Computed properties of HgAlTlSnBr4 (Cm)

HgAlTlSnBr4 was built from HgTl2SnBr4 (C2/m) by replacing 50% of the Tl by Al in an ordered pattern.

PBEsol: plane-wave DFT (our DFT code), gave the structure
HSE06: hybrid DFT (our DFT code), at the PBEsol geometry
PET-MAD-S 1.6: machine-learned potential, relaxed for itself
r2SCAN: meta-GGA DFT (VASP), at the PBEsol geometry

Computing times, on virtual CPUs of a shared Intel Xeon server
Method | k-points | One run
PBEsol (our DFT code) | 9×9×5 | 3 min on 2 CPUs
r2SCAN (VASP) | 9×9×5 | not given
SCAN+rVV10 (VASP) | 9×9×5 | not given
HSE06 (our DFT code) | 5×5×3 | 3.3 min on 2 CPUs
DD-PBE0 (our DFT code) | 5×5×3 | 3.6 min on 2 CPUs
PET-MAD-S 1.6 | n/a | 1 s on 1 CPU
One run is the wall time to compute the 8-atom cell from scratch, at fixed geometry with those k-points, plus any analysis of its bands, orbitals and charges, which differs between methods. One run of DD-PBE0 (our DFT code) leaves out the run for its permittivity.

Spin-orbit coupling is left out of the properties listed below, though the crystal holds Hg and Tl. The formation energy's elemental references include the Br2 molecule.

The crystal is monoclinic (Cm). Its primitive cell in extended XYZ format, in Å:
8
Lattice="6.4823 -2.1788 -0.225 6.4823 2.1788 -0.225 -3.4623 0 8.6949" pbc="T T T"
Br 0.084 0 3.558
Br 9.342 0 4.499
Br 3.9 0 1.318
Br 6.002 0 6.898
Sn 4.736 0 4.161
Hg 9.515 0 7.805
Al 1.277 0 7.529
Tl 7.905 0 1.334

Sn has 6 Br at 2.93 to 3.01 Å.

Property | Method and value
Band gap (eV) | PBEsol gives 0.50, HSE06 gives 0.82, r2SCAN gives 0.65
Formation energy (eV/atom) | PBEsol gives −0.634, PET-MAD-S 1.6 gives −0.685
Volume per atom (Å³) | PBEsol gives 30.28, PET-MAD-S 1.6 gives 32.39
Bulk modulus (GPa) | PET-MAD-S 1.6 gives 14
Harmonic-mean hole mass (m_e) | PBEsol gives 0.45, r2SCAN gives 0.45

In PBEsol the gap is indirect.

At 0 K, PET-MAD-S 1.6 finds it unstable, with imaginary vibration in a supercell of 32 atoms (down to 47i cm⁻¹).